Ti2Sn3S10 (P-3m1)

This crystal was derived from Hf2Sn3S10 (P-3m1; itself made from SnS2 by substitution) by replacing Hf by Ti.

r2SCAN+D3(BJ): meta-GGA DFT (our DFT code), gave the structure
HSE06+D3(BJ): hybrid DFT (our DFT code), relaxed for itself
rVV10: plane-wave DFT (our DFT code), relaxed for itself

Computing times, on virtual CPUs of a shared Intel Xeon server
Method | k-points | One run
r2SCAN+D3(BJ) (our DFT code) | 7×7×1 | 78 s on 1 CPU
rVV10 (our DFT code) | 7×7×1 | 52 s on 1 CPU
HISS (our DFT code) | 4×4×1 | 2.5 min on 1 CPU
HSE06+D3(BJ) (our DFT code) | 4×4×1 | 2.1 min on 1 CPU
PBEsol+DMFT (w2dynamics) | 10×10×1 | not given
One run is the wall time to compute the 15-atom cell from scratch, at fixed geometry with those k-points, plus any analysis of its bands, orbitals and charges, which differs between methods. Semilocal runs correct the energies, forces and stresses of HSE06+D3(BJ) (our DFT code) for a coarse k-mesh, and a single run's time leaves them out. DMFT's k-points and times are for primitive cells, which can have fewer atoms, and one run covers its bands and all the iterations of its loop.

The formation energy's elemental references include the S8 molecule. HSE06+D3(BJ) (our DFT code): In tests on layered crystals, this functional made a layer's own lattice about 1% too small, and put the layers about 3% too close. The HSE06+D3(BJ) k-mesh is coarse, which can put its gap about 0.05 eV off.

Trigonal, P-3m1 (No. 164), with a = 3.569 Å, c = 29.262 Å
S 2d (2/3, 1/3, 0.1525), 2d (1/3, 2/3, 0.0510), 2d (1/3, 2/3, 0.2438), 2d (2/3, 1/3, 0.3455), 2d (1/3, 2/3, 0.4475)
Sn 1a (0, 0, 0), 2c (0, 0, 0.3965)
Ti 2c (0, 0, 0.1982)

Ti has 6 S at 2.46 Å; Sn has 6 S at 2.54 Å.

At 0 K, r2SCAN+D3(BJ) finds no imaginary vibration at the zone centre, though rVV10 finds it unstable, with imaginary vibration at the zone centre (down to 75i cm⁻¹).

Property | r2SCAN+D3(BJ) | HSE06+D3(BJ) | rVV10
Band gap (eV) | 0.71 | 1.10 | 0.38
Formation energy (eV/atom) | −0.967 | −0.978 | −0.842
Volume per atom (Å³) | 21.53 | 20.33 | 22.10
Bulk modulus (GPa) | n/a | 46 | n/a
Harmonic-mean electron mass (m_e) | 1.041 | 0.803 | 0.965
Harmonic-mean hole mass (m_e) | 1.16 | 0.84 | 0.90

In r2SCAN+D3(BJ) the gap is indirect; the valence edge is mainly S p; the conduction edge is mainly Ti d. The hybrid HISS in our DFT code disagrees on the band gap, giving 1.64 eV. Local-orbital LDA in the program SIESTA disagrees on the band gap, giving 0.04 eV. Dynamical mean-field theory (PBEsol+DMFT in w2dynamics; U = 3.7 eV and J = 0.57 eV on Ti d; a static U of 3 eV on S p) describes the paramagnet at 600 K. Such results depend on U and J, and a gap is typically 0.6 eV off. The paramagnet is an insulator, whose states are 3% Ti d just below the gap and 84% just above. It has a gap of about 0.7 eV and no large unscreened d moment.